Computed properties of TiHf2NbSi8 (Pmm2)

This crystal was derived from TiTa2NbSi8 (Pmm2; itself made from TiSi2 by substitution) by replacing Ta by Hf.

How was it computed?
r2SCAN: meta-GGA DFT (VASP), gave the structure
MACE-MPA-0: machine-learned potential, relaxed for itself
PW91: plane-wave DFT (GPAW), relaxed for itself

Computing times, on virtual CPUs of a shared server
Method | k-points | One run
r2SCAN (VASP) | 10×10×3 | not given
r2SCAN (GPAW) | 10×10×3 | 2.9 min on 8 CPUs
PW91 (GPAW) | 10×10×3 | 2 min on 6 CPUs
revTPSS (VASP) | 10×10×3 | not given
MACE-MPA-0 | n/a | under 1 s on 1 CPU
One run is the wall time to compute the 12-atom cell from scratch, at fixed geometry with those k-points, plus any analysis of its bands, orbitals and charges, which differs between methods.

The density of states is a broadened average over interpolated bands, and can be 20% or more from the value at the Fermi level itself.

Where are the atoms?
The crystal is orthorhombic, Pmm2 (No. 25), with a = 3.590 Å, b = 3.615 Å, c = 14.188 Å. Its sites are Si 1c (1/2, 0, 0.0528), 1d (1/2, 1/2, 0.9444), 1c (1/2, 0, 0.7397), 1d (1/2, 1/2, 0.2574), 1a (0, 0, 0.5620), 1b (0, 1/2, 0.4497), 1a (0, 0, 0.2566), 1b (0, 1/2, 0.7398); Ti 1d (1/2, 1/2, 0.6000); Nb 1c (1/2, 0, 0.3993); Hf 1a (0, 0, 0.8883), 1b (0, 1/2, 0.1100).

What does the calculation predict?
Method | Formation energy (eV/atom) | Volume per atom (Å³) | Bulk modulus (GPa) | Density of states within 0.4 eV of E_F (states/eV per atom)
r2SCAN | −0.505 | 15.35 | n/a | 0.31
MACE-MPA-0 | −0.535 | 15.36 | 159 | n/a
PW91 | −0.483 | 15.66 | n/a | 0.36

It has no band gap in r2SCAN, and the states at the Fermi level are mainly Ti d, Hf d, Si p and Nb d.

What is known of its stability?
At 0 K, MACE-MPA-0 finds no imaginary vibration in a supercell of 48 atoms.